Computed properties of CsSiH2 (C2)

CsSiH2 was derived from RbGeH2 (C2) by replacing Ge by Si, then replacing Rb by Cs.

How was it computed?
r2SCAN: meta-GGA DFT (our DFT code), gave the structure
HSE06: hybrid DFT (VASP), at the r2SCAN geometry
PBEsol: plane-wave DFT (our DFT code), relaxed for itself
PET-OMAD-S: machine-learned potential, relaxed for itself

Computing times, on virtual CPUs of a shared AMD EPYC server
Method | k-points | One run
r2SCAN (our DFT code) | 6×6×5 | 74 s on 1 CPU
PBEsol (our DFT code) | 6×6×5 | 40 s on 1 CPU
r2SCAN+D4 (our DFT code) | 6×6×5 | 46 s on 1 CPU
mBEEF (VASP) | 6×6×5 | not given
DD-r2SCANH (VASP) | 3×3×3 | not given
HSE06 (VASP) | 3×3×3 | not given
PET-OMAD-S | n/a | under 1 s on 1 CPU
One run is the wall time to compute the 8-atom cell from scratch, at fixed geometry with those k-points, plus any analysis of its bands, orbitals and charges, which differs between methods. One run of DD-r2SCANH (VASP) leaves out the run for its permittivity.

Where are the atoms?
The crystal is monoclinic (C2). Its primitive cell in extended XYZ format, in Å:
8
Lattice="4.0468 -2.8891 4.6193 4.0468 2.8891 4.6193 -8.3122 0 -0.0288" pbc="T T T"
H -2.582 1.42 4.652
H 2.364 1.42 4.557
H 2.805 0.024 6.269
H -3.023 0.024 2.941
Si -3.075 -0.033 4.475
Si 2.857 -0.033 4.735
Cs -0.033 0.053 2.234
Cs -0.185 0.053 6.976

Cs has 5 H at 3.07 to 3.21 Å.

What does the calculation predict?
Band gap (eV): r2SCAN gives 2.54, HSE06 gives 2.97, PBEsol gives 2.25
Formation energy (eV/atom): r2SCAN gives −0.199, PBEsol gives −0.160, PET-OMAD-S gives −0.170
Volume per atom (Å³): r2SCAN gives 27.65, PBEsol gives 25.95, PET-OMAD-S gives 26.02
Mean static permittivity: r2SCAN gives 5.4, PBEsol gives 5.9
Bulk modulus (GPa): PBEsol gives 9, PET-OMAD-S gives 9
Harmonic-mean electron mass (m_e): r2SCAN gives 0.519
Long-wavelength refractive index: r2SCAN gives 1.78, PBEsol gives 1.89

In r2SCAN the gap is indirect; the valence edge is mainly Si p. The hybrid DD-r2SCANH in the program VASP disagrees on the band gap, giving 4.09 eV.

What is known of its stability?
At 0 K, r2SCAN finds no imaginary vibration at the zone centre.